Computed properties of LiZrPdIn (P4/nmm)

LiZrPdIn was built from LiZrNiIn (F-43m) by rearranging the Zr and In atoms into a pattern of space group P4/nmm, then replacing Ni by Pd.

Method
The geometry is from r2SCAN (our DFT code, 500 eV cutoff) under symmetry constraints. Single-point runs followed with the hybrid HSE06 (our DFT code). Values from PBEsol (our DFT code) and the machine-learned potential MACE-MPA-0 follow a separate relaxation.

Computing times, on virtual CPUs of a shared AMD EPYC server
Method | k-points | One run
r2SCAN (our DFT code) | 8×8×6 | 56 s on 1 CPU
r2SCAN (VASP) | 8×8×6 | not given
PBEsol (our DFT code) | 8×8×6 | 27 s on 1 CPU
LAK (VASP) | 8×8×6 | not given
mTASK (VASP) | 8×8×6 | not given
HSE06 (our DFT code) | 7×7×5 | 61 s on 6 CPUs
MACE-MPA-0 | n/a | under 1 s on 1 CPU
One run is the wall time to compute the 8-atom cell from scratch, at fixed geometry with those k-points, plus any analysis of its bands, orbitals and charges, which differs between methods.

HSE06 tends to make a metal's bands too wide and its moments too large, so a GGA is often nearer to measurement. The density of states is a broadened average over interpolated bands, and can be 20% or more from the value at the Fermi level itself.

Structure
The crystal is tetragonal (P4/nmm). Its primitive cell in JSON:
{"lattice_angstrom": [[3.4373, 0.0, -3.4373], [-3.4373, 0.0, -3.4373], [0.0, 6.278, 0.0]], "species": ["Li", "Li", "Pd", "Pd", "Zr", "Zr", "In", "In"], "fractional": [[0.0, 0.0, 0.0401], [0.5, 0.5, 0.4599], [0.0, 0.0, 0.5409], [0.5, 0.5, 0.9591], [0.0, 0.5, 0.75], [0.5, 0.0, 0.75], [0.5, 0.0, 0.25], [0.0, 0.5, 0.25]]}

Properties
Property | r2SCAN | HSE06 | PBEsol | MACE-MPA-0
Formation energy (eV/atom) | −0.446 | n/a | −0.417 | −0.384
Volume per atom (Å³) | 18.54 | n/a | 18.03 | 18.67
Bulk modulus (GPa) | n/a | n/a | 88 | 68
Density of states at E_F (states/eV per atom) | 0.31 | 0.21 | 0.43 | n/a
Highest phonon at Γ (cm⁻¹) | n/a | n/a | 359 | 334

It has no band gap in r2SCAN. It has none in HSE06 either.

Stability
At 0 K, PBEsol finds no imaginary vibration at the zone centre.